Computed properties of Pd3NiGe8 (C2)

Pd3NiGe8 was built from Co3NiGe8 (C2; itself made from CoGe2 by substitution) by replacing Co by Pd.

The geometry is from r2SCAN (VASP, 500 eV cutoff) under symmetry constraints. Values from PBEsol (Quantum ESPRESSO) and the machine-learned potential PET-OMat-S follow a separate relaxation.

Computing times, on virtual CPUs of a shared Intel Xeon server
Method | k-points | One run
r2SCAN (VASP) | 6×6×6 | not given
r2SCAN (GPAW) | 6×6×6 | 7.2 min on 8 CPUs
PBEsol (Quantum ESPRESSO) | 6×6×6 | not given
PET-OMat-S | n/a | under 1 s on 1 CPU
One run is the wall time to compute the 12-atom cell from scratch, at fixed geometry with those k-points, plus any analysis of its bands, orbitals and charges, which differs between methods.

The properties listed below are for a state with no moment on Ni. The density of states is a broadened average over interpolated bands, and can be 20% or more from the value at the Fermi level itself.

The crystal is monoclinic (C2). Its primitive cell in fractional coordinates:
a, b, c = 6.441, 6.441, 5.927 Å; α, β, γ = 89.99°, 89.99°, 125.13°
Pd 0.6193 0.3807 0
Pd 0.3813 0.6187 0
Pd 0.883 0.117 0.5
Ni 0.113 0.887 0.5
Ge 0.3501 0.3383 0.6476
Ge 0.6617 0.6499 0.3524
Ge 0.1518 0.14 0.1562
Ge 0.86 0.8482 0.8438
Ge 0.4905 0.9997 0.74
Ge 0.0003 0.5095 0.26
Ge 0.4787 0.9897 0.2587
Ge 0.0103 0.5213 0.7413

At 0 K, PET-OMat-S finds no imaginary vibration at the zone centre.

Method | Formation energy (eV/atom) | Volume per atom (Å³) | Bulk modulus (GPa) | Density of states within 0.4 eV of E_F (states/eV per atom)
r2SCAN | −0.132 | 16.76 | n/a | 0.34
PBEsol | −0.265 | 16.49 | n/a | 0.36
PET-OMat-S | −0.208 | 17.30 | 107 | n/a

It has no band gap in r2SCAN.